Trigonal In7NAs3Bi3 from first principles

In7NAs3Bi3 was built from In7NAs3Sb3 (R3m; itself made from InAs by substitution) by replacing Sb by Bi.

r2SCAN: meta-GGA DFT (VASP), gave the structure
PBEsol: plane-wave DFT (VASP), relaxed for itself
MACE-MPA-0: machine-learned potential, relaxed for itself
vdW-DF3-opt1: plane-wave DFT (Quantum ESPRESSO), at the r2SCAN geometry

Computing times, on virtual CPUs of a shared Intel Xeon server
Method | k-points | One run
r2SCAN (VASP) | 8×8×8 | not given
PBEsol (VASP) | 8×8×8 | not given
vdW-DF3-opt1 (Quantum ESPRESSO) | 8×8×8 | 8.4 min on 16 CPUs
HSE06 (VASP) | 4×4×4 | not given
MACE-MPA-0 | n/a | under 1 s on 1 CPU
One run is the wall time to compute the 14-atom cell from scratch, at fixed geometry with those k-points, plus any analysis of its bands, orbitals and charges, which differs between methods.

A machine-learned potential finds that this structure, once disturbed, distorts and gains at least 39 meV per atom. vdW-DF3-opt1 is a nonlocal van der Waals functional of the third generation, whose exchange and kernel were fitted together to molecular dimers. The density of states is a broadened average over interpolated bands, and can be 20% or more from the value at the Fermi level itself.

data_In7NAs3Bi3
_symmetry_space_group_name_H-M 'R3m'
_symmetry_Int_Tables_number 160
_cell_length_a 4.383
_cell_length_b 4.383
_cell_length_c 77.081
_cell_angle_alpha 90
_cell_angle_beta 90
_cell_angle_gamma 120
loop_
_atom_site_label
_atom_site_fract_x
_atom_site_fract_y
_atom_site_fract_z
N1 0 0 0.7178
As1 0 0 0.5691
As2 0 0 0.8569
As3 0 0 0.4242
In1 0 0 0.3239
In2 0 0 0.6032
In3 0 0 0.8913
In4 0 0 0.1791
In5 0 0 0.4579
In6 0 0 0.7458
In7 0 0 0.0459
Bi1 0 0 0.0071
Bi2 0 0 0.2864
Bi3 0 0 0.1414

At 0 K, MACE-MPA-0 finds a vibration that is very soft or unstable.

Method | Formation energy (eV/atom) | Volume per atom (Å³) | Density of states within 0.4 eV of E_F (states/eV per atom)
r2SCAN | −0.030 | 30.53 | 0.15
PBEsol | 0.107 | 30.08 | 0.19
MACE-MPA-0 | 0.072 | 31.34 | n/a
vdW-DF3-opt1 | n/a | n/a | 0.19

It has no band gap in r2SCAN.